Relaxed structures: BaSrTi2O6

One point defect at a time was put into BaSrTi2O6: O vacancy (5-fold site); Ti vacancy (site 1 of 2). The perfect cell has 30 atoms. Its lattice was held, and the atoms relaxed.

A neutral O vacancy (5-fold site) in BaSrTi2O6 (R3m), 30-atom cell, relaxed in PBEsol:
29
Lattice="-2.7848 -4.8235 0 -2.7848 4.8235 0 0 0 -13.6775" pbc="T T T"
Sr -0.02 0.012 -13.599
Ti -2.826 -1.584 -12.517
O -4.221 -0.779 -11.509
O -2.816 -3.185 -11.439
O -1.434 -0.792 -11.439
Ba -2.798 1.616 -11.393
Ti -0.02 0.011 -10.27
Sr -2.785 -1.608 -9.156
O -4.177 0.804 -9.156
O -1.393 0.804 -9.156
O -2.785 3.216 -9.156
Ti -2.765 1.596 -8.042
O -4.135 -2.423 -6.874
Ba -5.556 -0.008 -6.919
O -2.754 -0.031 -6.874
O -4.134 2.387 -6.803
Ti -2.744 -1.632 -5.795
Sr -2.765 1.596 -4.713
O -4.175 -0.805 -4.629
O -2.847 -3.225 -4.518
O -1.416 -0.745 -4.518
Ti -5.445 -0.072 -3.578
Ba -2.785 -1.608 -2.317
O -4.177 0.804 -2.317
O -2.785 3.216 -2.317
Ti -2.909 1.68 -1.057
O -2.723 0.009 -0.116
O -1.369 2.353 -0.116
O -1.395 -2.41 -0.007

A neutral Ti vacancy (site 1 of 2) in BaSrTi2O6 (R3m), 30-atom cell, spin-polarized, relaxed in PBEsol:
29
Lattice="-2.7848 -4.8235 0 -2.7848 4.8235 0 0 0 -13.6775" pbc="T T T"
Sr -0.024 0 -13.606
Ti -2.815 -1.611 -12.691
O -2.791 -3.129 -11.59
O -4.118 -0.831 -11.59
O -1.551 -0.881 -11.424
Ba -2.818 1.603 -11.316
Sr -2.86 -1.637 -9.34
O -4.125 0.849 -9.07
O -1.435 1.121 -9.023
O -2.544 3.042 -9.023
Ti -2.948 1.528 -7.91
Ba -0.077 -0.03 -6.978
O -1.473 -2.39 -6.831
O -2.819 -0.059 -6.831
O -1.49 2.37 -6.597
Ti -2.874 -1.645 -5.725
O -1.359 -0.77 -4.591
Sr -2.846 1.587 -4.556
O -2.719 -3.195 -4.538
O -4.139 -0.736 -4.538
Ti -0.042 -0.01 -3.474
O -1.413 0.819 -2.362
O -2.794 3.212 -2.362
Ba -2.798 -1.601 -2.342
O -4.201 0.805 -2.26
Ti -2.817 1.603 -1.207
O -4.16 -2.388 -0.145
O -2.713 0.054 -0.084
O -4.107 2.468 -0.084
